Relaxed structures: Ga2SnI6

Sheets with different numbers of (0001) layers were taken from layered Ga2SnI6, stacked as in the bulk. Indices refer to the conventional cell of the ordered crystal (R3). Each sheet stands free in vacuum, and its atoms and in-plane lattice relaxed.

Ga2SnI6 (R3), relaxed in rVV10 (our DFT code):
{"group": "R3", "cell": {"a": 7.403, "c": 22.823}, "sites": [["Ga", "3a", 0, 0, 0.0048], ["Ga", "3a", 0, 0, 0.8984], ["I", "9b", 0.0015, 0.3265, 0.3781], ["I", "9b", 0.0032, 0.6749, 0.1925], ["Sn", "3a", 0, 0, 0.619]]}

A sheet of Ga2SnI6 (R3), 1 layer, relaxed in HSE06+D3 (VASP):
9
Lattice="7.4968 0 0 -3.7484 6.4924 0 0 0 17.2358" pbc="T T F"
I 5.058 0.118 6.485
I 1.322 2.053 6.485
I 4.865 4.321 6.485
Ga 0 0 7.417
Sn 3.748 2.164 8.619
Ga 0 0 9.821
I 2.439 0.118 10.753
I 6.175 2.053 10.753
I 2.631 4.321 10.753

A sheet of Ga2SnI6 (R3), 1 layer, relaxed in rVV10 (our DFT code):
9
Lattice="7.397 0 0 -3.6985 6.406 0 0 0 17.2358" pbc="T T F"
I 1.236 2.168 6.479
I -2.439 4.252 6.479
I 1.203 6.392 6.479
Ga 0 0 7.403
Sn 3.699 2.135 8.619
Ga 0 0 9.835
I -1.236 2.168 10.759
I 2.439 4.252 10.759
I -1.203 6.392 10.759

A sheet of Ga2SnI6 (R3), 1 layer, relaxed in r2SCAN+D3(BJ) (our DFT code):
9
Lattice="7.4086 0 0 -3.7043 6.416 0 0 0 17.2358" pbc="T T F"
I 4.966 0.052 6.502
I 1.266 2.089 6.502
I 4.881 4.275 6.502
Ga 0 0 7.426
Sn 3.704 2.139 8.619
Ga 0 0 9.812
I 2.442 0.052 10.735
I 6.143 2.089 10.735
I 2.528 4.275 10.735

A sheet of Ga2SnI6 (R3), 2 layers, relaxed in HSE06+D3 (VASP):
18
Lattice="7.485 0 0 -3.7425 6.4822 0 0 0 24.8434" pbc="T T F"
I 5.047 0.112 6.286
I 1.316 2.056 6.286
I 4.865 4.315 6.286
Ga 0 0 7.221
Sn 3.743 2.161 8.412
Ga 0 0 9.625
I 2.446 0.101 10.539
I 6.175 2.068 10.539
I 2.607 4.314 10.539
I 1.14 2.158 14.306
I -2.444 4.416 14.306
I 1.303 6.391 14.306
Ga 0 4.321 15.223
Sn 0 0 16.429
Ga 0 4.321 17.627
I -1.119 2.151 18.56
I 2.439 4.438 18.56
I -1.32 6.375 18.56

A sheet of Ga2SnI6 (R3), 2 layers, relaxed in rVV10 (our DFT code):
18
Lattice="7.3981 0 0 -3.6991 6.407 0 0 0 24.8434" pbc="T T F"
I 1.23 2.173 6.466
I -2.433 4.255 6.466
I 1.202 6.386 6.466
Ga 0 0 7.389
Sn 3.699 2.136 8.594
Ga 0 0 9.821
I -1.229 2.183 10.728
I 2.423 4.251 10.728
I -1.194 6.38 10.728
I 4.919 0.047 14.115
I 1.281 2.123 14.115
I 4.898 4.236 14.115
Ga 0 4.271 15.033
Sn 0 0 16.241
Ga 0 4.271 17.463
I 2.462 0.036 18.379
I 6.136 2.114 18.379
I 2.499 4.257 18.379

A sheet of Ga2SnI6 (R3), 2 layers, relaxed in r2SCAN+D3(BJ) (our DFT code):
18
Lattice="7.3967 0 0 -3.6983 6.4057 0 0 0 24.8434" pbc="T T F"
I 4.955 0.043 6.433
I 1.258 2.093 6.433
I 4.882 4.27 6.433
Ga 0 0 7.36
Sn 3.698 2.135 8.539
Ga 0 0 9.745
I 2.45 0.036 10.65
I 6.14 2.104 10.65
I 2.505 4.266 10.65
I 1.2 2.138 14.194
I -2.447 4.297 14.194
I 1.246 6.376 14.194
Ga 0 4.27 15.105
Sn 0 0 16.299
Ga 0 4.27 17.489
I -1.18 2.131 18.412
I 2.443 4.319 18.412
I -1.263 6.362 18.412

A sheet of Ga2SnI6 (R3), 4 layers, relaxed in HSE06+D3 (VASP):
36
Lattice="7.4735 0 0 -3.7367 6.4722 0 0 0 40.0586" pbc="T T F"
I 5.035 0.105 5.913
I 1.31 2.059 5.913
I 4.865 4.308 5.913
Ga 0 0 6.85
Sn 3.737 2.157 8.035
Ga 0 0 9.255
I 2.447 0.093 10.165
I 6.17 2.073 10.165
I 2.594 4.307 10.165
I 1.149 2.156 13.918
I -2.444 4.4 13.918
I 1.296 6.389 13.918
Ga 0 4.315 14.836
Sn 0 0 16.033
Ga 0 4.315 17.239
I -1.142 2.149 18.155
I 2.447 4.409 18.155
I -1.305 6.387 18.155
I 1.294 2.244 21.904
I -2.44 4.229 21.904
I 1.146 6.471 21.904
Ga 3.737 2.157 22.828
Sn 0 4.315 24.017
Ga 3.737 2.157 25.232
I -1.288 2.251 26.14
I 2.431 4.231 26.14
I -1.143 6.462 26.14
I 5.03 0.088 29.895
I 1.298 2.072 29.895
I 4.882 4.312 29.895
Ga 0 0 30.812
Sn 3.737 2.157 32.021
Ga 0 0 33.215
I 2.439 0.109 34.149
I 6.159 2.058 34.149
I 2.611 4.305 34.149

A sheet of Ga2SnI6 (R3), 4 layers, relaxed in rVV10 (our DFT code):
36
Lattice="7.3981 0 0 -3.699 6.4069 0 0 0 40.0586" pbc="T T F"
I 1.231 2.173 6.439
I -2.433 4.255 6.439
I 1.202 6.386 6.439
Ga 0 0 7.361
Sn 3.699 2.136 8.567
Ga 0 0 9.793
I -1.228 2.183 10.702
I 2.422 4.252 10.702
I -1.194 6.378 10.702
I 4.913 0.052 14.089
I 1.287 2.126 14.089
I 4.896 4.229 14.089
Ga 0 4.271 15.005
Sn 0 0 16.203
Ga 0 4.271 17.435
I 2.47 0.051 18.335
I 6.119 2.114 18.335
I 2.508 4.242 18.335
I 1.197 2.094 21.723
I -2.485 4.323 21.723
I 1.287 6.397 21.723
Ga 3.699 2.136 22.639
Sn 0 4.271 23.836
Ga 3.699 2.136 25.07
I -1.191 2.107 25.969
I 2.47 4.322 25.969
I -1.279 6.385 25.969
I 1.22 2.183 29.358
I -2.418 4.259 29.358
I 1.198 6.371 29.358
Ga 0 0 30.276
Sn 3.699 2.136 31.484
Ga 0 0 32.706
I -1.237 2.171 33.623
I 2.437 4.25 33.623
I -1.2 6.393 33.623

A sheet of Ga2SnI6 (R3), 4 layers, relaxed in r2SCAN+D3(BJ) (our DFT code):
36
Lattice="7.3958 0 0 -3.6979 6.4049 0 0 0 40.0586" pbc="T T F"
I 4.952 0.038 6.406
I 1.254 2.097 6.406
I 4.887 4.27 6.406
Ga 0 0 7.327
Sn 3.698 2.135 8.506
Ga 0 0 9.712
I 2.453 0.031 10.611
I 6.142 2.108 10.611
I 2.499 4.265 10.611
I 1.214 2.142 14.112
I -2.45 4.282 14.112
I 1.236 6.385 14.112
Ga 0 4.27 15.016
Sn 0 0 16.192
Ga 0 4.27 17.398
I -1.202 2.128 18.289
I 2.456 4.3 18.289
I -1.254 6.382 18.289
I 4.913 0.007 21.771
I 1.248 2.147 21.771
I 4.933 4.251 21.771
Ga 3.698 2.135 22.673
Sn 0 4.27 23.851
Ga 3.698 2.135 25.056
I -1.242 2.165 25.948
I 2.444 4.246 25.948
I -1.201 6.398 25.948
I 4.947 0.02 29.449
I 1.242 2.111 29.449
I 4.905 4.274 29.449
Ga 0 0 30.354
Sn 3.698 2.135 31.546
Ga 0 0 32.738
I 2.445 0.045 33.655
I 6.134 2.095 33.655
I 2.514 4.265 33.655
